Monoclinic B5N2P2As from first principles

The starting structure is that of BN (F-43m), with 2/5 of the N replaced by P and 1/5 of the N replaced by As in one ordered arrangement.

Structure relaxed by PBE in the program VASP. Also run on that structure: LAK (VASP). Relaxed separately: the machine-learned potential MACE-MPA-0.

Computing times, on virtual CPUs of a shared server
Method | k-points | One run
PBE (VASP) | 9×6×9 | 2.5 min on 2 CPUs
LAK (VASP) | 9×6×9 | 9.6 min on 2 CPUs
MACE-MPA-0 | n/a | under 1 s on 1 CPU
One run is the wall time to compute the 10-atom cell from scratch, at fixed geometry with those k-points, plus any analysis of its bands, orbitals and charges, which differs between methods.

The formation energy's elemental references include orthorhombic P.

data_B5N2P2As
_symmetry_space_group_name_H-M 'Cm'
_symmetry_Int_Tables_number 8
_cell_length_a 15.565
_cell_length_b 3.012
_cell_length_c 4.267
_cell_angle_alpha 90
_cell_angle_beta 105.82
_cell_angle_gamma 90
loop_
_atom_site_label
_atom_site_fract_x
_atom_site_fract_y
_atom_site_fract_z
B1 0.9776 0 0.0023
B2 0.6179 0 0.6729
B3 0.2051 0 0.1526
B4 0.8001 0 0.8372
B5 0.3995 0 0.3475
N1 0.7089 0 0.9537
N2 0.8917 0 0.1327
P1 0.4974 0 0.7482
P2 0.3015 0 0.5501
As1 0.1003 0 0.3528

At 0 K, MACE-MPA-0 finds no imaginary vibration in a supercell of 80 atoms.

Property | PBE | MACE-MPA-0 | LAK
Band gap (eV) | 0.16 | n/a | 0.62
Formation energy (eV/atom) | −0.223 | −0.194 | n/a
Volume per atom (Å³) | 9.62 | 9.82 | n/a
Bulk modulus (GPa) | n/a | 187 | n/a